LaNi2PO (Cmcm)

This crystal was built from LaNi2AsN (Cmcm) by replacing As by P, then replacing N by O.

How was it computed?
The DFT code relaxed the cell in r2SCAN, with the DFT code's soft PAW datasets, plane waves to 500 eV, Gaussian smearing of 0.1 eV. A copy was also relaxed with the hybrid HSE06, PBEsol and the hybrid HISS+SOC.

Computing times, on virtual CPUs of a shared AMD EPYC server
Method | k-points | One run
r2SCAN | 10×10×5 | 80 s on 1 CPU
PBEsol | 10×10×5 | 63 s on 1 CPU
r2SCAN (second run) | 10×10×5 | 48 s on 1 CPU
HISS+SOC | 10×10×5 | 4.9 min on 16 CPUs
HSE06 | 10×10×5 | 56 s on 12 CPUs
PBEsol+DMFT (w2dynamics) | 10×10×6 | not given
One run is the wall time to compute the 10-atom cell from scratch, at fixed geometry with those k-points, plus any analysis of its bands, orbitals and charges, which differs between methods. DMFT's k-points and times are for primitive cells, which can have fewer atoms, and one run covers its bands and all the iterations of its loop.

The properties listed below are for a state with no moment on Ni. The formation energy's elemental references include orthorhombic P. HSE06 tends to make a metal's bands too wide and its moments too large, so a GGA is often nearer to measurement. HISS+SOC tends to make a metal's bands too wide and its moments too large, so a GGA is often nearer to measurement. HISS is a doubly range-separated hybrid on PBE, with exact exchange only at middle range. The density of states is a broadened average over interpolated bands, and can be 20% or more from the value at the Fermi level itself.

Where are the atoms?
The crystal is orthorhombic (Cmcm). Its primitive cell in fractional coordinates:
a, b, c = 5.976, 5.976, 6.622 Å; α, β, γ = 90°, 90°, 144.5°
O 0 0 0
O 0 0 0.5
Ni 0.8143 0.1857 0.0603
Ni 0.1857 0.8143 0.9397
Ni 0.1857 0.8143 0.5603
Ni 0.8143 0.1857 0.4397
P 0.271 0.729 0.25
P 0.729 0.271 0.75
La 0.546 0.454 0.25
La 0.454 0.546 0.75

What does the calculation predict?
Property | r2SCAN | HSE06 | PBEsol | HISS+SOC
Formation energy (eV/atom) | −1.588 | −1.524 | −1.551 | n/a
Volume per atom (Å³) | 13.73 | 13.63 | 13.37 | 13.53
Bulk modulus (GPa) | n/a | n/a | 162 | n/a
Density of states at E_F (states/eV per atom) | 0.44 | 0.29 | 0.47 | 0.27
Shear modulus (GPa) | n/a | n/a | 78 | n/a
Debye temperature from elasticity (K) | n/a | n/a | 451 | n/a

It has no band gap in r2SCAN. It has none in HISS+SOC or HSE06 either. Dynamical mean-field theory (PBEsol+DMFT in w2dynamics; U = 8.9 eV and J = 0.93 eV on Ni d; a static U of 8 eV on O p and 2 eV on P p; no 4f states) describes the paramagnet at 600 K. Such results depend on U and J, and some true Mott insulators stay metals. The paramagnet is a Fermi liquid. It has a mass enhancement of 1.4 and no large unscreened d moment.

What is known of its stability?
At 0 K, r2SCAN finds no imaginary vibration at the zone centre.